TiPdTe4 (P-3m1)

This crystal was built from HfPdTe4 (P-3m1; itself made from PdTe2 by substitution) by replacing Hf by Ti.

Structure relaxed by rev-vdW-DF2 in the program VASP.

Computing times, on virtual CPUs of a shared server
Method | k-points | One run
rev-vdW-DF2 (VASP) | 11×11×3 | 2.9 min on 1 CPU
r2SCAN+rVV10 (VASP) | 11×11×3 | 8.8 min on 1 CPU
One run is the wall time to compute the 6-atom cell from scratch, at fixed geometry with those k-points, plus any analysis of its bands, orbitals and charges, which differs between methods.

The plasma energy is the unscreened one, from the bands' slopes on the Fermi surface, which was sampled on a fine grid of its own, and not on the k-mesh. It is not the plasmon's energy, which is shifted by transitions between bands. Among metals that have been measured, Drude fits to optical data mostly come within 10% of such values for simple and noble metals. They are up to about 40% lower for transition metals and their compounds, and lower still for strongly correlated ones. The mean over directions is a root mean square, and can be far from the value in any one direction: here the values in the basal plane and along c differ by a factor of up to 1.6. The product ρλ of resistivity and mean free path follows from the Fermi surface alone, which was sampled on a fine grid of its own, and not on the k-mesh. It assumes one mean free path λ for all electrons, and gives neither ρ nor λ by itself. The smaller it is, the less resistivity a thin film's or wire's surfaces add. As a guide to real films it is rough: among metals that have been measured, fits to resistivity against thickness match it for some, and are larger for most, at times tenfold. The mean over directions is a harmonic one, and can be far from the value in any one direction: here the values in the basal plane and along c differ by a factor of up to 2.4.

Method | Formation energy (eV/atom) | Volume per atom (Å³) | Drude plasma energy (mean over directions), in eV | Resistivity times mean free path, ρλ (mean over directions), in 10⁻¹⁶ Ω m²
rev-vdW-DF2 | −0.482 | 26.18 | 2.58 | 31.2

It has no band gap in rev-vdW-DF2, and the states at the Fermi level are mainly Ti d and Te p.

data_TiPdTe4
_symmetry_space_group_name_H-M 'P-3m1'
_symmetry_Int_Tables_number 164
_cell_length_a 3.934
_cell_length_b 3.934
_cell_length_c 11.721
_cell_angle_alpha 90
_cell_angle_beta 90
_cell_angle_gamma 120
loop_
_atom_site_label
_atom_site_fract_x
_atom_site_fract_y
_atom_site_fract_z
Pd1 0 0 0
Te1 0.3333 0.6667 0.1213
Te2 0.6667 0.3333 0.3599
Ti1 0 0 0.5